Relaxed structures: NaBi2TaO6

One point defect at a time was put into NaBi2TaO6: O vacancy (2-fold site); Ta-on-Na antisite; Ta vacancy. The perfect cell has 40 atoms. Its lattice was held, and the atoms relaxed.

NaBi2TaO6 (R3), relaxed in PBEsol:
{"group": "R3", "cell": {"a": 5.806, "c": 14.641}, "sites": [["Bi", "3a", 0, 0, 0.2802], ["Bi", "3a", 0, 0, 0.7762], ["Na", "3a", 0, 0, 0.9999], ["O", "9b", 0.0105, 0.4125, 0.2183], ["O", "9b", 0.0769, 0.6777, 0.0592], ["Ta", "3a", 0, 0, 0.4917]]}

A neutral O vacancy (2-fold site) in NaBi2TaO6 (R3), 40-atom cell, relaxed in r2SCAN:
39
Lattice="0 -6.7217 -4.8813 -5.8211 3.3608 -4.8813 5.8211 3.3608 -4.8813" pbc="T T T"
O -1.162 -2.049 -11.512
O 2.281 -0.171 -11.289
Bi -0.017 -0.158 -10.637
Na -5.742 -3.255 -9.781
Na 2.781 1.689 -9.754
O 3.795 -3.761 -8.984
O 0.612 -1.428 -9.003
O -5.288 -1.25 -8.882
O -1.515 0.079 -8.927
O 4.248 0.246 -8.929
O -2.116 3.71 -8.932
O -2.04 -3.816 -8.788
O 0.827 1.23 -8.847
O 1.31 5.169 -8.804
Bi 2.923 -1.66 -8.227
Bi 0.023 3.489 -8.183
Bi -2.613 -1.666 -8.017
Ta 0.044 0.074 -7.556
O 2.51 -3.379 -6.664
O 4.561 -1.134 -6.611
O 1.559 -0.578 -6.623
O 5.315 1.719 -6.599
O -4.066 3.8 -6.614
O -1.251 -5.358 -6.478
O -4.182 -0.32 -6.488
O 1.788 3.702 -6.534
O -0.639 1.391 -6.406
Bi 3.054 1.703 -5.704
Bi -0.08 -3.28 -5.627
Bi -2.92 1.649 -5.581
Na 2.92 -1.684 -4.936
Na 0.026 3.237 -4.906
O 0.837 -2 -4
O -2.31 0.292 -3.972
O 1.481 1.73 -4.049
Bi 0.007 -0.03 -3.283
Ta 0.02 -3.368 -2.57
Ta 2.882 1.69 -2.622
Ta -2.901 1.668 -2.471

A neutral O vacancy (2-fold site) in NaBi2TaO6 (R3), 40-atom cell, relaxed in PBEsol:
39
Lattice="0 -6.7043 -4.8803 -5.8061 3.3521 -4.8803 5.8061 3.3521 -4.8803" pbc="T T T"
O -1.184 -2.008 -11.488
O -1.188 2.124 -11.491
O 2.275 -0.151 -11.302
Bi -0.032 -0.118 -10.651
Na -5.731 -3.255 -9.759
Na 2.802 1.676 -9.729
O 0.645 -1.394 -8.971
O 3.765 -3.743 -8.95
O -5.185 -1.245 -8.897
O -1.512 0.069 -8.93
O 4.234 0.166 -8.913
O 0.796 1.276 -8.882
O -2.116 3.693 -8.918
O -2.041 -3.795 -8.786
O 1.32 5.133 -8.805
Bi 2.909 -1.668 -8.238
Bi 0.004 3.459 -8.147
Bi -2.621 -1.657 -7.997
Ta 0.061 0.096 -7.566
O 2.396 -3.388 -6.644
O 1.596 -0.478 -6.61
O 5.272 1.672 -6.602
O -4.026 3.734 -6.597
O -1.238 -5.338 -6.478
O -4.13 -0.297 -6.525
O -0.639 1.459 -6.464
O 1.795 3.686 -6.522
Bi -0.062 -3.278 -5.669
Bi 3.026 1.69 -5.701
Bi -2.922 1.65 -5.598
Na 2.9 -1.681 -4.923
Na 0.023 3.256 -4.877
O 0.796 -1.99 -4.025
O -2.269 0.286 -3.961
O 1.45 1.702 -4.037
Bi -0.019 -0.031 -3.274
Ta 0.023 -3.382 -2.594
Ta 2.856 1.679 -2.608
Ta -2.894 1.669 -2.482

A neutral Ta-on-Na antisite in NaBi2TaO6 (R3), 40-atom cell, spin-polarized, relaxed in r2SCAN:
{"group": "R3", "cell": {"a": 11.642, "c": 14.644}, "sites": [["Bi", "3a", 0, 0, 0.2774], ["Bi", "3a", 0, 0, 0.7564], ["Bi", "9b", 0.0094, 0.4966, 0.2855], ["Bi", "9b", 0.1389, 0.3401, 0.1048], ["Na", "9b", 0.002, 0.5081, 0.9966], ["O", "9b", 0.0033, 0.8054, 0.2132], ["O", "9b", 0.0198, 0.1381, 0.3937], ["O", "9b", 0.0255, 0.2811, 0.7353], ["O", "9b", 0.0314, 0.6287, 0.3962], ["O", "9b", 0.0493, 0.8505, 0.9127], ["O", "9b", 0.0612, 0.3915, 0.8873], ["O", "9b", 0.1567, 0.044, 0.036], ["O", "9b", 0.1716, 0.1066, 0.548], ["Ta", "3a", 0, 0, 0.4925], ["Ta", "3a", 0, 0, 0.9677], ["Ta", "9b", 0.1561, 0.8215, 0.8334]]}

A neutral Ta-on-Na antisite in NaBi2TaO6 (R3), 40-atom cell, spin-polarized, relaxed in PBEsol:
{"group": "R3", "cell": {"a": 11.612, "c": 14.641}, "sites": [["Bi", "3a", 0, 0, 0.2736], ["Bi", "3a", 0, 0, 0.7679], ["Bi", "9b", 0.0036, 0.4968, 0.7703], ["Bi", "9b", 0.0089, 0.5096, 0.2827], ["Na", "9b", 0.0046, 0.501, 0.998], ["O", "9b", 0.0018, 0.8038, 0.2113], ["O", "9b", 0.0022, 0.1306, 0.3903], ["O", "9b", 0.0029, 0.2785, 0.2136], ["O", "9b", 0.0243, 0.638, 0.3993], ["O", "9b", 0.0331, 0.2581, 0.7302], ["O", "9b", 0.0617, 0.8567, 0.9215], ["O", "9b", 0.1587, 0.0466, 0.0452], ["O", "9b", 0.1683, 0.1266, 0.5448], ["Ta", "3a", 0, 0, 0.4868], ["Ta", "3a", 0, 0, 0.9765], ["Ta", "9b", 0.0022, 0.5046, 0.4986]]}

A neutral Ta vacancy in NaBi2TaO6 (R3), 40-atom cell, spin-polarized, relaxed in r2SCAN:
{"group": "R3", "cell": {"a": 11.642, "c": 14.644}, "sites": [["Bi", "3a", 0, 0, 0.313], ["Bi", "3a", 0, 0, 0.7774], ["Bi", "9b", 0.0032, 0.5126, 0.2692], ["Bi", "9b", 0.161, 0.8248, 0.1225], ["Na", "3a", 0, 0, 0.0057], ["Na", "9b", 0.1613, 0.3356, 0.339], ["O", "9b", 0.0094, 0.3102, 0.2135], ["O", "9b", 0.0457, 0.6949, 0.7256], ["O", "9b", 0.0509, 0.2135, 0.7162], ["O", "9b", 0.0596, 0.8833, 0.8793], ["O", "9b", 0.1451, 0.6799, 0.8812], ["O", "9b", 0.1539, 0.4785, 0.7334], ["O", "9b", 0.1629, 0.6979, 0.2239], ["O", "9b", 0.1708, 0.0224, 0.3856], ["Ta", "9b", 0.1592, 0.3416, 0.8221]]}

A neutral Ta vacancy in NaBi2TaO6 (R3), 40-atom cell, spin-polarized, relaxed in PBEsol (doubtful):
{"group": "R3", "cell": {"a": 11.612, "c": 14.641}, "sites": [["Bi", "3a", 0, 0, 0.3096], ["Bi", "3a", 0, 0, 0.7788], ["Bi", "9b", 0.1564, 0.8227, 0.6037], ["Bi", "9b", 0.1625, 0.8263, 0.1214], ["Na", "3a", 0, 0, 0.0095], ["Na", "9b", 0.1627, 0.3375, 0.3399], ["O", "9b", 0.0069, 0.3101, 0.2129], ["O", "9b", 0.0448, 0.6946, 0.7261], ["O", "9b", 0.051, 0.2084, 0.7194], ["O", "9b", 0.0533, 0.8738, 0.8833], ["O", "9b", 0.1506, 0.6778, 0.879], ["O", "9b", 0.153, 0.4735, 0.7305], ["O", "9b", 0.1592, 0.6969, 0.2228], ["O", "9b", 0.1718, 0.0228, 0.3825], ["Ta", "9b", 0.1611, 0.341, 0.8227]]}
